NiAu2Cu5 (Pmmm)

NiAu2Cu5 was derived from NiAg2Cu5 (Pmmm; itself made from Cu by substitution) by replacing Ag by Zn, then replacing Zn by Au.

How was it computed?
Structure relaxed by r2SCAN in the program VASP. Relaxed separately: the machine-learned potential PET-OMat-S.

Computing times, on virtual CPUs of a shared AMD EPYC server
Method | k-points | One run
r2SCAN (VASP) | 15×8×5 | not given
r2SCAN (GPAW) | 15×8×5 | 3.9 min on 8 CPUs
MS2 (GPAW) | 15×8×5 | 7.8 min on 8 CPUs
PET-OMat-S | n/a | under 1 s on 1 CPU
One run is the wall time to compute the 8-atom cell from scratch, at fixed geometry with those k-points, plus any analysis of its bands, orbitals and charges, which differs between methods.

The properties listed below are for a state with no moment on Ni. The density of states is a broadened average over interpolated bands, and can be 20% or more from the value at the Fermi level itself.

Where are the atoms?
The crystal is orthorhombic (Pmmm). Its primitive cell in POSCAR format:
NiAu2Cu5
1.0
2.7396 0 0
0 5.315 0
0 0 7.1634
Ni Cu Au
1 5 2
Direct
0 0 0
0.5 0.2452 0.2456
0 0.5 0.5
0.5 0.2452 0.7544
0.5 0.7548 0.7544
0.5 0.7548 0.2456
0 0 0.5
0 0.5 0

What does the calculation predict?
Method | Formation energy (eV/atom) | Volume per atom (Å³) | Bulk modulus (GPa) | Density of states at E_F (states/eV per atom)
r2SCAN | 0.032 | 13.04 | n/a | 0.35
PET-OMat-S | 0.017 | 13.35 | 146 | n/a

It has no band gap in r2SCAN, and the states at the Fermi level are mainly Ni d and Cu d.

What is known of its stability?
At 0 K, PET-OMat-S finds no imaginary vibration in a supercell of 64 atoms. In r2SCAN it is unstable against its elements.